Relaxed structures: AgSnBi

The Sn and Bi atoms of AgSnBi were arranged in different patterns on the sites that they share. All patterns used one cell of 12 atoms with 8 of these sites, and the atoms and the lattice relaxed.

AgSnBi (F-43m), relaxed in r2SCAN (our DFT code):
{"group": "F-43m", "cell": {"a": 6.912}, "sites": [["Ag", "4a", 0, 0, 0], ["Bi", "4c", 0.25, 0.25, 0.25], ["Sn", "4d", 0.25, 0.25, 0.75]]}

AgSnBi (F-43m), relaxed in BLYP (VASP):
{"group": "F-43m", "cell": {"a": 7.169}, "sites": [["Ag", "4a", 0, 0, 0], ["Bi", "4c", 0.25, 0.25, 0.25], ["Sn", "4d", 0.25, 0.25, 0.75]]}

AgSnBi (P42/mmc), relaxed in r2SCAN (our DFT code):
{"group": "P4_2/mmc", "cell": {"a": 4.93, "c": 6.773}, "sites": [["Ag", "2c", 0, 0.5, 0], ["Bi", "2f", 0.5, 0.5, 0.25], ["Sn", "2e", 0, 0, 0.25]]}

AgSnBi (P42/mmc), relaxed in PBEsol (our DFT code):
{"group": "P4_2/mmc", "cell": {"a": 4.879, "c": 6.705}, "sites": [["Ag", "2c", 0, 0.5, 0], ["Bi", "2f", 0.5, 0.5, 0.25], ["Sn", "2e", 0, 0, 0.25]]}

AgSnBi (P-43m), relaxed in PBEsol (our DFT code):
{"group": "P-43m", "cell": {"a": 6.828}, "sites": [["Ag", "4e", 0.26, 0.26, 0.26], ["Bi", "1a", 0, 0, 0], ["Bi", "3d", 0, 0, 0.5], ["Sn", "1b", 0.5, 0.5, 0.5], ["Sn", "3c", 0, 0.5, 0.5]]}

AgSnBi (P-43m), relaxed in BLYP (VASP):
{"group": "P-43m", "cell": {"a": 7.151}, "sites": [["Ag", "4e", 0.2613, 0.2613, 0.2613], ["Bi", "1a", 0, 0, 0], ["Bi", "3d", 0, 0, 0.5], ["Sn", "1b", 0.5, 0.5, 0.5], ["Sn", "3c", 0, 0.5, 0.5]]}

AgSnBi (P4/nmm), relaxed in r2SCAN (our DFT code):
{"group": "P4/nmm", "origin": 2, "cell": {"a": 4.889, "c": 6.86}, "sites": [["Ag", "2c", 0.25, 0.25, 0.2717], ["Bi", "2a", 0.25, 0.75, 0], ["Sn", "2b", 0.25, 0.75, 0.5]]}

AgSnBi (P4/nmm), relaxed in PBEsol (our DFT code):
{"group": "P4/nmm", "origin": 2, "cell": {"a": 4.822, "c": 6.839}, "sites": [["Ag", "2c", 0.25, 0.25, 0.2691], ["Bi", "2a", 0.25, 0.75, 0], ["Sn", "2b", 0.25, 0.75, 0.5]]}
